Pb4ZnSeTe4 (I4/mmm)

Pb4ZnSeTe4 was derived from Pb4CdSeTe4 (I4/mmm; itself made from PbTe by substitution) by replacing Cd by Zn.

How was it computed?
r2SCAN: meta-GGA DFT (VASP), gave the structure
HSE06: hybrid DFT (VASP), at the r2SCAN geometry
PBEsol: plane-wave DFT (VASP), relaxed for itself

Computing times, on virtual CPUs of a shared Intel Xeon server
Method | k-points | One run
r2SCAN (VASP) | 6×6×6 | 4.5 min on 4 CPUs
PBEsol (VASP) | 6×6×6 | 3.4 min on 1 CPU
SCAN+rVV10 (VASP) | 6×6×6 | 5.2 min on 16 CPUs
HSE06 (VASP) | 3×3×3 | 3.3 min on 16 CPUs
One run is the wall time to compute the 10-atom cell from scratch, at fixed geometry with those k-points, plus any analysis of its bands, orbitals and charges, which differs between methods.

A machine-learned potential finds that this structure, once disturbed, distorts and gains at least 72 meV per atom. Spin-orbit coupling is left out of the properties listed below, though the crystal holds Pb and Te. Optical values are for the mean permittivity over polarisations, from direct transitions, broadened by 0.1 eV or more, and lack excitons, local fields and phonons. They have a k-mesh of their own (8×8×8), which can leave them a few per cent off. For HSE06 they come from the transitions of r2SCAN, all moved by the difference between the direct gaps, which can jump by a few tenths of an eV where that gap changes its k-point or its bands. The onset of absorption is not the band gap. In tests on known crystals, it was typically 23% too low in PBEsol and 8% too low in r2SCAN, but 9% too high with the hybrid HSE06.

Where are the atoms?
The crystal is tetragonal (I4/mmm). Its primitive cell in POSCAR format:
Pb4ZnSeTe4
1.0
0 -4.5944 0
-4.5944 0 0
2.2972 -2.2972 -15.5575
Se Zn Te Pb
1 1 4 4
Direct
0 0 0
0.5 0.5 0
0.5847 0.4153 0.8306
0.4153 0.5847 0.1694
0.8003 0.1997 0.3994
0.1997 0.8003 0.6006
0.9108 0.0892 0.1784
0.3001 0.6999 0.3998
0.6999 0.3001 0.6002
0.0892 0.9108 0.8216

What does the calculation predict?
Property | Method and value
Band gap (eV) | r2SCAN gives 0.71, HSE06 gives 0.94, PBEsol gives 0.28
Formation energy (eV/atom) | r2SCAN gives −0.437, PBEsol gives −0.299
Volume per atom (Å³) | r2SCAN gives 32.84, PBEsol gives 31.16
Onset of strong absorption (10 per μm), in eV | r2SCAN gives 1.46, HSE06 gives 1.58, PBEsol gives 1.13

In r2SCAN the gap is indirect; the valence edge is mainly Te p and Pb s; the conduction edge is mainly Pb p and Zn s.

What is known of its stability?
At 0 K, PBEsol finds it unstable, with imaginary vibration at the zone centre (down to 116i cm⁻¹).